Tetragonal MoCo4 from first principles

This crystal was derived from MoFe4 (I4/m) by replacing Fe by Co.

Method
Structure relaxed by r2SCAN in our DFT code. Relaxed separately: PBEsol (our DFT code), the machine-learned potential MACE-MPA-0 and optPBE-vdW (VASP).

Computing times, on virtual CPUs of a shared AMD EPYC server
Method | k-points | One run
r2SCAN (our DFT code) | 14×14×14 | 2.1 min on 2 CPUs
PBEsol (our DFT code) | 14×14×14 | 2.3 min on 1 CPU
optPBE-vdW (VASP) | 14×14×14 | not given
r2SCAN (our DFT code, second run) | 14×14×14 | 76 s on 2 CPUs
MACE-MPA-0 | n/a | under 1 s on 1 CPU
PBEsol+DMFT (w2dynamics) | 12×12×12 | not given
One run is the wall time to compute the 5-atom cell from scratch, at fixed geometry with those k-points, plus any analysis of its bands, orbitals and charges, which differs between methods. DMFT's k-points and times are for primitive cells, which can have fewer atoms, and one run covers its bands and all the iterations of its loop.

The cell's proportions changed by 37% as it relaxed. r2SCAN tends to overstate a metal's moments. optPBE-vdW is a nonlocal van der Waals functional whose exchange was fitted to molecular dimers. The density of states is a broadened average over interpolated bands, and can be 20% or more from the value at the Fermi level itself. Bulk MoCo4 was computed with parallel spins. At its relaxed geometry under PBEsol, the lower of two antiparallel starts ends about 15 meV per magnetic atom higher, and no other order was tried. That test may not hold for r2SCAN, which finds much larger moments.

Structure
{"space_group": "I4/m (No. 87)", "abc_angstrom": [5.695, 5.695, 3.581], "angles": [90, 90, 90], "sites": [["Co", "8h", 0.1937, 0.4035, 0], ["Mo", "2a", 0, 0, 0]]}

Properties
Property | r2SCAN | PBEsol | MACE-MPA-0 | optPBE-vdW
Formation energy (eV/atom) | 0.123 | 0.025 | 0.050 | 0.037
Spin moment per atom (μB) | 1.12 | 0.69 | n/a | 0.73
Volume per atom (Å³) | 11.61 | 11.08 | 11.48 | 11.60
Bulk modulus (GPa) | n/a | 250 | 225 | n/a
Density of states at E_F (states/eV per atom) | 0.79 | 1.30 | n/a | 1.37
Shear modulus (GPa) | n/a | 120 | 118 | n/a

It has no band gap in r2SCAN, and the states at the Fermi level are mainly Co d. The hybrid HSE06 in our DFT code has no result, as its electronic state failed the program's own checks. The force field EAM has no result, as it relaxes the crystal to another structure. Dynamical mean-field theory (PBEsol+DMFT in w2dynamics; U = 7.3 eV and J = 0.88 eV on Co d; U = 3.2 eV and J = 0.53 eV on Mo d) describes the paramagnet at 600 K. Such results depend on U and J. The paramagnet is a Fermi liquid. It has a mass enhancement of 1.8 and no large unscreened d moment.

Stability
At 0 K, r2SCAN finds no imaginary vibration at the zone centre. In r2SCAN it is unstable against its elements.